Relaxed structures: InGaSe2

Biaxial strain was applied to InGaSe2 in the (0001) plane. Positive strain is tensile. The atoms and the rest of the lattice relaxed, so that the only stress is the imposed one.

InGaSe2 (P63mc), relaxed in rev-vdW-DF2 (VASP):
{"group": "P6_3mc", "cell": {"a": 3.912, "c": 16.556}, "sites": [["Ga", "2b", "1/3", "2/3", 0.1669], ["In", "2b", "1/3", "2/3", 0.326], ["Se", "2b", "1/3", "2/3", 0.5985], ["Se", "2b", "1/3", "2/3", 0.9086]]}

InGaSe2 (P63mc), -0.5% biaxial strain in the (0001) plane, relaxed in PBE+D3(BJ) (GPAW):
{"group": "P6_3mc", "cell": {"a": 3.87, "c": 16.429}, "sites": [["Ga", "2b", "1/3", "2/3", 0.167], ["In", "2b", "1/3", "2/3", 0.3261], ["Se", "2b", "1/3", "2/3", 0.5972], ["Se", "2b", "1/3", "2/3", 0.9097]]}

InGaSe2 (P63mc), -0.5% biaxial strain in the (0001) plane, relaxed in rev-vdW-DF2 (VASP):
{"group": "P6_3mc", "cell": {"a": 3.892, "c": 16.603}, "sites": [["Ga", "2b", "1/3", "2/3", 0.1672], ["In", "2b", "1/3", "2/3", 0.3257], ["Se", "2b", "1/3", "2/3", 0.5984], ["Se", "2b", "1/3", "2/3", 0.9087]]}

InGaSe2 (P63mc), -1% biaxial strain in the (0001) plane, relaxed in PBE+D3(BJ) (GPAW):
{"group": "P6_3mc", "cell": {"a": 3.851, "c": 16.475}, "sites": [["Ga", "2b", "1/3", "2/3", 0.1672], ["In", "2b", "1/3", "2/3", 0.3258], ["Se", "2b", "1/3", "2/3", 0.5971], ["Se", "2b", "1/3", "2/3", 0.9099]]}

InGaSe2 (P63mc), -1% biaxial strain in the (0001) plane, relaxed in rev-vdW-DF2 (VASP):
{"group": "P6_3mc", "cell": {"a": 3.873, "c": 16.647}, "sites": [["Ga", "2b", "1/3", "2/3", 0.1674], ["In", "2b", "1/3", "2/3", 0.3254], ["Se", "2b", "1/3", "2/3", 0.5983], ["Se", "2b", "1/3", "2/3", 0.9089]]}

InGaSe2 (P63mc), -1.5% biaxial strain in the (0001) plane, relaxed in PBE+D3(BJ) (GPAW):
{"group": "P6_3mc", "cell": {"a": 3.831, "c": 16.519}, "sites": [["Ga", "2b", "1/3", "2/3", 0.1674], ["In", "2b", "1/3", "2/3", 0.3256], ["Se", "2b", "1/3", "2/3", 0.5969], ["Se", "2b", "1/3", "2/3", 0.9101]]}

InGaSe2 (P63mc), -1.5% biaxial strain in the (0001) plane, relaxed in rev-vdW-DF2 (VASP):
{"group": "P6_3mc", "cell": {"a": 3.853, "c": 16.692}, "sites": [["Ga", "2b", "1/3", "2/3", 0.1676], ["In", "2b", "1/3", "2/3", 0.3251], ["Se", "2b", "1/3", "2/3", 0.5982], ["Se", "2b", "1/3", "2/3", 0.9091]]}

InGaSe2 (P63mc), -1.5% biaxial strain in the (0001) plane, relaxed in r2SCAN+rVV10 (VASP):
{"group": "P6_3mc", "cell": {"a": 3.82, "c": 16.722}, "sites": [["Ga", "2b", "1/3", "2/3", 0.1682], ["In", "2b", "1/3", "2/3", 0.3244], ["Se", "2b", "1/3", "2/3", 0.6003], ["Se", "2b", "1/3", "2/3", 0.9071]]}

InGaSe2 (P63mc), -1.5% biaxial strain in the (0001) plane, other dimensions held, relaxed in PBE+D3(BJ) (GPAW):
{"group": "P6_3mc", "cell": {"a": 3.831, "c": 16.382}, "sites": [["Ga", "2b", "1/3", "2/3", 0.1669], ["In", "2b", "1/3", "2/3", 0.3261], ["Se", "2b", "1/3", "2/3", 0.596], ["Se", "2b", "1/3", "2/3", 0.9111]]}

InGaSe2 (P63mc), -1.5% biaxial strain in the (0001) plane, other dimensions held, relaxed in rev-vdW-DF2 (VASP):
{"group": "P6_3mc", "cell": {"a": 3.853, "c": 16.556}, "sites": [["Ga", "2b", "1/3", "2/3", 0.167], ["In", "2b", "1/3", "2/3", 0.3256], ["Se", "2b", "1/3", "2/3", 0.5973], ["Se", "2b", "1/3", "2/3", 0.9101]]}
